Crystal record: SrCaMo2O6 (P4/mmm)

The starting structure is that of SrMoO3 (Pm-3m), with half of the Sr replaced by Ca in one ordered arrangement.

How was it computed?
Structure relaxed by PBEsol in the program VASP. Relaxed separately: the machine-learned potential MACE-MPA-0.

Computing times, on virtual CPUs of a shared server
Method | k-points | One run
PBEsol (VASP) | 8×8×4 | 3.5 min on 1 CPU
r2SCAN (VASP) | 8×8×4 | 98 s on 6 CPUs
HSE06 (VASP) | 5×5×2 | 5.5 min on 12 CPUs
MACE-MPA-0 | n/a | under 1 s on 1 CPU
One run is the wall time to compute the 10-atom cell from scratch, at fixed geometry with those k-points, plus any analysis of its bands, orbitals and charges, which differs between methods.

A machine-learned potential finds that this structure, once disturbed, distorts and gains at least 83 meV per atom. The density of states is a broadened average over interpolated bands, and can be 20% or more from the value at the Fermi level itself.

Where are the atoms?
data_SrCaMo2O6
_symmetry_space_group_name_H-M 'P4/mmm'
_symmetry_Int_Tables_number 123
_cell_length_a 3.934
_cell_length_b 3.934
_cell_length_c 7.865
_cell_angle_alpha 90
_cell_angle_beta 90
_cell_angle_gamma 90
loop_
_atom_site_label
_atom_site_fract_x
_atom_site_fract_y
_atom_site_fract_z
O1 0 0 0
O2 0 0.5 0.2542
O3 0 0 0.5
Ca1 0.5 0.5 0.5
Sr1 0.5 0.5 0
Mo1 0 0 0.2523

What does the calculation predict?
Method | Formation energy (eV/atom) | Volume per atom (Å³) | Bulk modulus (GPa) | Density of states at E_F (states/eV per atom)
PBEsol | −2.494 | 12.17 | n/a | 0.34
MACE-MPA-0 | n/a | 13.36 | 160 | n/a

It has no band gap in PBEsol, and the states at the Fermi level are mainly Mo d.

What is known of its stability?
At 0 K, MACE-MPA-0 finds it unstable, with imaginary vibration at the zone centre (down to 126i cm⁻¹).